Relaxed structures: Sc2Pd4ZnIn

In Sc2Pd4ZnIn, one Sc atom in 8 was replaced by Mg, Hf or Ta. All runs used one cell of 32 atoms, in which the atoms and the lattice relaxed.

Sc2Pd4ZnIn (R-3m), relaxed in HSE12s:
{"group": "R-3m", "cell": {"a": 4.558, "c": 22.391}, "sites": [["In", "3b", 0, 0, 0.5], ["Pd", "6c", 0, 0, 0.1207], ["Pd", "6c", 0, 0, 0.3729], ["Sc", "6c", 0, 0, 0.2514], ["Zn", "3a", 0, 0, 0]]}

Mg substituting for Sc in Sc2Pd4ZnIn (R-3m), 1 in 8, relaxed in r2SCAN:
{"group": "R3m", "cell": {"a": 9.062, "c": 22.272}, "sites": [["In", "3a", 0, 0, 0.4999], ["In", "9b", 0.1676, 0.3352, 0.8336], ["Mg", "3a", 0, 0, 0.2498], ["Pd", "3a", 0, 0, 0.12], ["Pd", "3a", 0, 0, 0.3711], ["Pd", "3a", 0, 0, 0.6281], ["Pd", "3a", 0, 0, 0.8788], ["Pd", "9b", 0, 0.5, 0.88], ["Pd", "9b", 0.0009, 0.5005, 0.373], ["Pd", "9b", 0.1673, 0.3345, 0.4542], ["Pd", "9b", 0.1688, 0.3376, 0.9605], ["Sc", "3a", 0, 0, 0.7488], ["Sc", "9b", 0.1671, 0.3342, 0.0813], ["Sc", "9b", 0.1671, 0.3342, 0.5853], ["Zn", "3a", 0, 0, 0.9996], ["Zn", "9b", 0.1669, 0.3339, 0.3335]]}

Mg substituting for Sc in Sc2Pd4ZnIn (R-3m), 1 in 8, relaxed in PBEsol:
{"group": "R3m", "cell": {"a": 8.999, "c": 22.113}, "sites": [["In", "3a", 0, 0, 0.0001], ["In", "9b", 0.0016, 0.5008, 0.9998], ["Mg", "3a", 0, 0, 0.2502], ["Pd", "3a", 0, 0, 0.1287], ["Pd", "3a", 0, 0, 0.3798], ["Pd", "3a", 0, 0, 0.6213], ["Pd", "3a", 0, 0, 0.872], ["Pd", "9b", 0, 0.5, 0.6202], ["Pd", "9b", 0.0011, 0.5006, 0.379], ["Pd", "9b", 0.0038, 0.5019, 0.8729], ["Pd", "9b", 0.1671, 0.3341, 0.4603], ["Sc", "3a", 0, 0, 0.7512], ["Sc", "9b", 0.0008, 0.5004, 0.2481], ["Sc", "9b", 0.0009, 0.5004, 0.752], ["Zn", "3a", 0, 0, 0.5004], ["Zn", "9b", 0.0007, 0.5004, 0.4998]]}

Mg substituting for Sc in Sc2Pd4ZnIn (R-3m), 1 in 8, relaxed in HSE06:
{"group": "R3m", "cell": {"a": 9.091, "c": 22.354}, "sites": [["In", "3a", 0, 0, 0], ["In", "9b", 0.1676, 0.3353, 0.3336], ["Mg", "3a", 0, 0, 0.7497], ["Pd", "3a", 0, 0, 0.128], ["Pd", "3a", 0, 0, 0.3786], ["Pd", "3a", 0, 0, 0.6197], ["Pd", "3a", 0, 0, 0.8717], ["Pd", "9b", 0.0012, 0.5006, 0.8733], ["Pd", "9b", 0.1669, 0.3339, 0.7131], ["Pd", "9b", 0.1673, 0.3345, 0.9543], ["Pd", "9b", 0.1684, 0.3367, 0.4602], ["Sc", "3a", 0, 0, 0.2491], ["Sc", "9b", 0.167, 0.334, 0.5815], ["Sc", "9b", 0.1671, 0.3341, 0.0851], ["Zn", "3a", 0, 0, 0.4995], ["Zn", "9b", 0.1669, 0.3338, 0.8334]]}

Mg substituting for Sc in Sc2Pd4ZnIn (R-3m), 1 in 8, relaxed in HSE12s:
{"group": "R3m", "cell": {"a": 9.094, "c": 22.36}, "sites": [["In", "3a", 0, 0, 0], ["In", "9b", 0.1677, 0.3354, 0.3336], ["Mg", "3a", 0, 0, 0.7498], ["Pd", "3a", 0, 0, 0.1279], ["Pd", "3a", 0, 0, 0.3785], ["Pd", "3a", 0, 0, 0.6198], ["Pd", "3a", 0, 0, 0.8718], ["Pd", "9b", 0.0012, 0.5006, 0.8734], ["Pd", "9b", 0.167, 0.334, 0.7129], ["Pd", "9b", 0.1673, 0.3345, 0.9545], ["Pd", "9b", 0.1682, 0.3364, 0.4602], ["Sc", "3a", 0, 0, 0.2491], ["Sc", "9b", 0.167, 0.3341, 0.5815], ["Sc", "9b", 0.1671, 0.3341, 0.0851], ["Zn", "3a", 0, 0, 0.4995], ["Zn", "9b", 0.1668, 0.3335, 0.8334]]}

Hf substituting for Sc in Sc2Pd4ZnIn (R-3m), 1 in 8, relaxed in r2SCAN:
{"group": "R3m", "cell": {"a": 9.084, "c": 22.343}, "sites": [["Hf", "3a", 0, 0, 0.2474], ["In", "3a", 0, 0, 0.9998], ["In", "9b", 0.1681, 0.3362, 0.3338], ["Pd", "3a", 0, 0, 0.1272], ["Pd", "3a", 0, 0, 0.3768], ["Pd", "3a", 0, 0, 0.6196], ["Pd", "3a", 0, 0, 0.8732], ["Pd", "9b", 0.0007, 0.5003, 0.1278], ["Pd", "9b", 0.0011, 0.5006, 0.8729], ["Pd", "9b", 0.1672, 0.3345, 0.7134], ["Pd", "9b", 0.1685, 0.3371, 0.9536], ["Sc", "3a", 0, 0, 0.752], ["Sc", "9b", 0.1669, 0.3338, 0.582], ["Sc", "9b", 0.1673, 0.3345, 0.0849], ["Zn", "3a", 0, 0, 0.4993], ["Zn", "9b", 0.0005, 0.5003, 0.4999]]}

Hf substituting for Sc in Sc2Pd4ZnIn (R-3m), 1 in 8, relaxed in PBEsol:
{"group": "R3m", "cell": {"a": 9.019, "c": 22.188}, "sites": [["Hf", "3a", 0, 0, 0.7526], ["In", "3a", 0, 0, 0.0002], ["In", "9b", 0.0029, 0.5015, 0.9995], ["Pd", "3a", 0, 0, 0.1269], ["Pd", "3a", 0, 0, 0.3803], ["Pd", "3a", 0, 0, 0.6232], ["Pd", "3a", 0, 0, 0.873], ["Pd", "9b", 0.0012, 0.5006, 0.6201], ["Pd", "9b", 0.0031, 0.5016, 0.3795], ["Pd", "9b", 0.1669, 0.3338, 0.2056], ["Pd", "9b", 0.167, 0.334, 0.4605], ["Sc", "3a", 0, 0, 0.248], ["Sc", "9b", 0.0005, 0.5002, 0.7514], ["Sc", "9b", 0.0012, 0.5006, 0.2484], ["Zn", "3a", 0, 0, 0.5008], ["Zn", "9b", 0.167, 0.3339, 0.8334]]}

Hf substituting for Sc in Sc2Pd4ZnIn (R-3m), 1 in 8, relaxed in HSE06:
{"group": "R3m", "cell": {"a": 9.113, "c": 22.408}, "sites": [["Hf", "3a", 0, 0, 0.2475], ["In", "3a", 0, 0, 0.9999], ["In", "9b", 0.168, 0.336, 0.3338], ["Pd", "3a", 0, 0, 0.127], ["Pd", "3a", 0, 0, 0.3766], ["Pd", "3a", 0, 0, 0.6201], ["Pd", "3a", 0, 0, 0.8736], ["Pd", "9b", 0.001, 0.5005, 0.1276], ["Pd", "9b", 0.0013, 0.5007, 0.8731], ["Pd", "9b", 0.1671, 0.3343, 0.7133], ["Pd", "9b", 0.1686, 0.3373, 0.9535], ["Sc", "3a", 0, 0, 0.7519], ["Sc", "9b", 0.1669, 0.3337, 0.5822], ["Sc", "9b", 0.1672, 0.3344, 0.0846], ["Zn", "3a", 0, 0, 0.4995], ["Zn", "9b", 0.0005, 0.5003, 0.4999]]}

Hf substituting for Sc in Sc2Pd4ZnIn (R-3m), 1 in 8, relaxed in HSE12s:
{"group": "R3m", "cell": {"a": 9.119, "c": 22.401}, "sites": [["Hf", "3a", 0, 0, 0.2525], ["In", "3a", 0, 0, 0.5001], ["In", "9b", 0.0026, 0.5013, 0.4996], ["Pd", "3a", 0, 0, 0.1237], ["Pd", "3a", 0, 0, 0.373], ["Pd", "3a", 0, 0, 0.6263], ["Pd", "3a", 0, 0, 0.8796], ["Pd", "9b", 0.001, 0.5005, 0.1204], ["Pd", "9b", 0.004, 0.502, 0.8795], ["Pd", "9b", 0.1672, 0.3344, 0.7058], ["Pd", "9b", 0.1674, 0.3348, 0.9602], ["Sc", "3a", 0, 0, 0.7481], ["Sc", "9b", 0.0005, 0.5002, 0.2511], ["Sc", "9b", 0.001, 0.5005, 0.7487], ["Zn", "3a", 0, 0, 0.0005], ["Zn", "9b", 0.1669, 0.3339, 0.3334]]}

Ta substituting for Sc in Sc2Pd4ZnIn (R-3m), 1 in 8, relaxed in r2SCAN:
{"group": "R3m", "cell": {"a": 9.067, "c": 22.321}, "sites": [["In", "3a", 0, 0, 0.9997], ["In", "9b", 0.1687, 0.3374, 0.334], ["Pd", "3a", 0, 0, 0.1286], ["Pd", "3a", 0, 0, 0.3731], ["Pd", "3a", 0, 0, 0.6194], ["Pd", "3a", 0, 0, 0.8736], ["Pd", "9b", 0.001, 0.5005, 0.1282], ["Pd", "9b", 0.0059, 0.503, 0.8734], ["Pd", "9b", 0.1674, 0.3347, 0.7139], ["Pd", "9b", 0.172, 0.344, 0.9526], ["Sc", "3a", 0, 0, 0.7524], ["Sc", "9b", 0.1671, 0.3343, 0.5822], ["Sc", "9b", 0.1679, 0.3358, 0.085], ["Ta", "3a", 0, 0, 0.2465], ["Zn", "3a", 0, 0, 0.4989], ["Zn", "9b", 0.1667, 0.3334, 0.8333]]}

Ta substituting for Sc in Sc2Pd4ZnIn (R-3m), 1 in 8, relaxed in PBEsol:
{"group": "R3m", "cell": {"a": 9.004, "c": 22.162}, "sites": [["In", "3a", 0, 0, 0.4996], ["In", "9b", 0.1687, 0.3375, 0.834], ["Pd", "3a", 0, 0, 0.1193], ["Pd", "3a", 0, 0, 0.3736], ["Pd", "3a", 0, 0, 0.6282], ["Pd", "3a", 0, 0, 0.8733], ["Pd", "9b", 0.0007, 0.5003, 0.6282], ["Pd", "9b", 0.0052, 0.5026, 0.3734], ["Pd", "9b", 0.1674, 0.3349, 0.2138], ["Pd", "9b", 0.1716, 0.3431, 0.4529], ["Sc", "3a", 0, 0, 0.2523], ["Sc", "9b", 0.1671, 0.3343, 0.0822], ["Sc", "9b", 0.1679, 0.3359, 0.585], ["Ta", "3a", 0, 0, 0.7464], ["Zn", "3a", 0, 0, 0.9987], ["Zn", "9b", 0.0001, 0.5, 0.0001]]}

Ta substituting for Sc in Sc2Pd4ZnIn (R-3m), 1 in 8, relaxed in HSE06:
{"group": "R3m", "cell": {"a": 9.09, "c": 22.39}, "sites": [["In", "3a", 0, 0, 0.4998], ["In", "9b", 0.1683, 0.3366, 0.8338], ["Pd", "3a", 0, 0, 0.1205], ["Pd", "3a", 0, 0, 0.3741], ["Pd", "3a", 0, 0, 0.6285], ["Pd", "3a", 0, 0, 0.8726], ["Pd", "9b", 0.0014, 0.5007, 0.6281], ["Pd", "9b", 0.0065, 0.5032, 0.3734], ["Pd", "9b", 0.1671, 0.3342, 0.2136], ["Pd", "9b", 0.1722, 0.3445, 0.4526], ["Sc", "3a", 0, 0, 0.2523], ["Sc", "9b", 0.1671, 0.3341, 0.0824], ["Sc", "9b", 0.1678, 0.3356, 0.5847], ["Ta", "3a", 0, 0, 0.7464], ["Zn", "3a", 0, 0, 0.9992], ["Zn", "9b", 0.1668, 0.3336, 0.3334]]}

Ta substituting for Sc in Sc2Pd4ZnIn (R-3m), 1 in 8, relaxed in HSE12s:
{"group": "R3m", "cell": {"a": 9.093, "c": 22.387}, "sites": [["In", "3a", 0, 0, 0.9998], ["In", "9b", 0.1681, 0.3362, 0.3337], ["Pd", "3a", 0, 0, 0.1288], ["Pd", "3a", 0, 0, 0.3726], ["Pd", "3a", 0, 0, 0.6207], ["Pd", "3a", 0, 0, 0.8741], ["Pd", "9b", 0.0013, 0.5007, 0.1279], ["Pd", "9b", 0.0069, 0.5034, 0.8735], ["Pd", "9b", 0.1671, 0.3342, 0.7132], ["Pd", "9b", 0.1722, 0.3443, 0.953], ["Sc", "3a", 0, 0, 0.7522], ["Sc", "9b", 0.1671, 0.3342, 0.5824], ["Sc", "9b", 0.1676, 0.3353, 0.0847], ["Ta", "3a", 0, 0, 0.2467], ["Zn", "3a", 0, 0, 0.4993], ["Zn", "9b", 0.167, 0.334, 0.8335]]}
